Tetragonal Mo9PtNiCu from first principles

The starting structure is that of Mo3Pt (Pm-3m), with 1/3 of the Pt replaced by Ni and 1/3 of the Pt replaced by Cu in one ordered arrangement.

We optimised the atoms and lattice with plane-wave PBEsol in VASP, keeping the symmetry. For comparison we relaxed it with the machine-learned potential MACE-MPA-0.

Computing times, on virtual CPUs of a shared server
Method | k-points | One run
PBEsol (VASP) | 8×8×3 | 3.5 min on 4 CPUs
r2SCAN (VASP) | 8×8×3 | 2.9 min on 16 CPUs
MACE-MPA-0 | n/a | under 1 s on 1 CPU
One run is the wall time to compute the 12-atom cell from scratch, at fixed geometry with those k-points, plus any analysis of its bands, orbitals and charges, which differs between methods.

The properties listed below are for a state with no moment on Ni. The density of states is a broadened average over interpolated bands, and can be 20% or more from the value at the Fermi level itself.

data_Mo9PtNiCu
_symmetry_space_group_name_H-M 'P4mm'
_symmetry_Int_Tables_number 99
_cell_length_a 3.875
_cell_length_b 3.875
_cell_length_c 11.593
_cell_angle_alpha 90
_cell_angle_beta 90
_cell_angle_gamma 90
loop_
_atom_site_label
_atom_site_fract_x
_atom_site_fract_y
_atom_site_fract_z
Ni1 0 0 0.9978
Cu1 0 0 0.6698
Mo1 0 0.5 0.1593
Mo2 0.5 0.5 0.997
Mo3 0 0.5 0.5054
Mo4 0.5 0.5 0.3328
Mo5 0 0.5 0.8352
Mo6 0.5 0.5 0.6703
Pt1 0 0 0.3325

Method | Formation energy (eV/atom) | Volume per atom (Å³) | Bulk modulus (GPa) | Density of states within 0.4 eV of E_F (states/eV per atom)
PBEsol | 0.063 | 14.50 | n/a | 0.76
MACE-MPA-0 | 0.060 | 14.92 | 250 | n/a

It has no band gap in PBEsol, and the states at the Fermi level are mainly Mo d. The force field EAM has no result, as it relaxes the parent to another structure.

At 0 K, MACE-MPA-0 finds no imaginary vibration in a supercell of 48 atoms. In PBEsol it is unstable against its elements.